Relaxed structures: PdNiSb

In PdNiSb, one Sb atom in 8 was replaced by Si, Ge or Pb. All runs used one cell of 24 atoms, in which the atoms and the lattice relaxed.

PdNiSb (F-43m), relaxed in PBEsol (our DFT code):
{"group": "F-43m", "cell": {"a": 5.859}, "sites": [["Ni", "4a", 0, 0, 0], ["Pd", "4d", 0.25, 0.25, 0.75], ["Sb", "4c", 0.25, 0.25, 0.25]]}

PdNiSb (F-43m), relaxed in BEEF-vdW (VASP):
{"group": "F-43m", "cell": {"a": 5.99}, "sites": [["Ni", "4a", 0, 0, 0], ["Pd", "4d", 0.25, 0.25, 0.75], ["Sb", "4c", 0.25, 0.25, 0.25]]}

Si substituting for Sb in PdNiSb (F-43m), 1 in 8, relaxed in r2SCAN (our DFT code):
{"group": "F-43m", "cell": {"a": 11.713}, "sites": [["Ni", "16e", 0.1185, 0.1185, 0.1185], ["Ni", "16e", 0.125, 0.125, 0.625], ["Pd", "4c", 0.25, 0.25, 0.25], ["Pd", "4d", 0.25, 0.25, 0.75], ["Pd", "24f", 0, 0, 0.2487], ["Sb", "4b", 0, 0, 0.5], ["Sb", "24g", 0.0022, 0.25, 0.25], ["Si", "4a", 0, 0, 0]]}

Si substituting for Sb in PdNiSb (F-43m), 1 in 8, relaxed in PBEsol (our DFT code):
{"group": "F-43m", "cell": {"a": 11.643}, "sites": [["Ni", "16e", 0.1187, 0.1187, 0.1187], ["Ni", "16e", 0.1251, 0.1251, 0.6251], ["Pd", "4c", 0.25, 0.25, 0.25], ["Pd", "4d", 0.25, 0.25, 0.75], ["Pd", "24f", 0, 0, 0.2489], ["Sb", "4b", 0, 0, 0.5], ["Sb", "24g", 0.0023, 0.25, 0.25], ["Si", "4a", 0, 0, 0]]}

Si substituting for Sb in PdNiSb (F-43m), 1 in 8, relaxed in BEEF-vdW (VASP):
{"group": "F-43m", "cell": {"a": 11.896}, "sites": [["Ni", "16e", 0.1182, 0.1182, 0.1182], ["Ni", "16e", 0.1251, 0.1251, 0.6251], ["Pd", "4c", 0.25, 0.25, 0.25], ["Pd", "4d", 0.25, 0.25, 0.75], ["Pd", "24f", 0, 0, 0.249], ["Sb", "4b", 0, 0, 0.5], ["Sb", "24g", 0.0023, 0.25, 0.25], ["Si", "4a", 0, 0, 0]]}

Ge substituting for Sb in PdNiSb (F-43m), 1 in 8, relaxed in r2SCAN (our DFT code):
{"group": "F-43m", "cell": {"a": 11.736}, "sites": [["Ge", "4a", 0, 0, 0], ["Ni", "16e", 0.121, 0.121, 0.121], ["Ni", "16e", 0.125, 0.125, 0.625], ["Pd", "4c", 0.25, 0.25, 0.25], ["Pd", "4d", 0.25, 0.25, 0.75], ["Pd", "24f", 0, 0, 0.2491], ["Sb", "4b", 0, 0, 0.5], ["Sb", "24g", 0.0015, 0.25, 0.25]]}

Ge substituting for Sb in PdNiSb (F-43m), 1 in 8, relaxed in PBEsol (our DFT code):
{"group": "F-43m", "cell": {"a": 11.665}, "sites": [["Ge", "4a", 0, 0, 0], ["Ni", "16e", 0.121, 0.121, 0.121], ["Ni", "16e", 0.1251, 0.1251, 0.6251], ["Pd", "4c", 0.25, 0.25, 0.25], ["Pd", "4d", 0.25, 0.25, 0.75], ["Pd", "24f", 0, 0, 0.2493], ["Sb", "4b", 0, 0, 0.5], ["Sb", "24g", 0.0017, 0.25, 0.25]]}

Ge substituting for Sb in PdNiSb (F-43m), 1 in 8, relaxed in BEEF-vdW (VASP):
{"group": "F-43m", "cell": {"a": 11.924}, "sites": [["Ge", "4a", 0, 0, 0], ["Ni", "16e", 0.1212, 0.1212, 0.1212], ["Ni", "16e", 0.125, 0.125, 0.625], ["Pd", "4c", 0.25, 0.25, 0.25], ["Pd", "4d", 0.25, 0.25, 0.75], ["Pd", "24f", 0, 0, 0.2493], ["Sb", "4b", 0, 0, 0.5], ["Sb", "24g", 0.0015, 0.25, 0.25]]}

Pb substituting for Sb in PdNiSb (F-43m), 1 in 8, relaxed in r2SCAN (our DFT code):
{"group": "F-43m", "cell": {"a": 11.821}, "sites": [["Ni", "16e", 0.1247, 0.1247, 0.6247], ["Ni", "16e", 0.1282, 0.1282, 0.1282], ["Pb", "4a", 0, 0, 0], ["Pd", "4c", 0.25, 0.25, 0.25], ["Pd", "4d", 0.25, 0.25, 0.75], ["Pd", "24f", 0, 0, 0.2496], ["Sb", "4b", 0, 0, 0.5], ["Sb", "24g", 0.0013, 0.25, 0.75]]}

Pb substituting for Sb in PdNiSb (F-43m), 1 in 8, relaxed in PBEsol (our DFT code):
{"group": "F-43m", "cell": {"a": 11.746}, "sites": [["Ni", "16e", 0.1246, 0.1246, 0.6246], ["Ni", "16e", 0.1281, 0.1281, 0.1281], ["Pb", "4a", 0, 0, 0], ["Pd", "4c", 0.25, 0.25, 0.25], ["Pd", "4d", 0.25, 0.25, 0.75], ["Pd", "24f", 0, 0, 0.2496], ["Sb", "4b", 0, 0, 0.5], ["Sb", "24g", 0.0014, 0.25, 0.75]]}

Pb substituting for Sb in PdNiSb (F-43m), 1 in 8, relaxed in BEEF-vdW (VASP):
{"group": "F-43m", "cell": {"a": 12.016}, "sites": [["Ni", "16e", 0.1248, 0.1248, 0.6248], ["Ni", "16e", 0.1284, 0.1284, 0.1284], ["Pb", "4a", 0, 0, 0], ["Pd", "4c", 0.25, 0.25, 0.25], ["Pd", "4d", 0.25, 0.25, 0.75], ["Pd", "24f", 0, 0, 0.2501], ["Sb", "4b", 0, 0, 0.5], ["Sb", "24g", 0.0013, 0.25, 0.75]]}
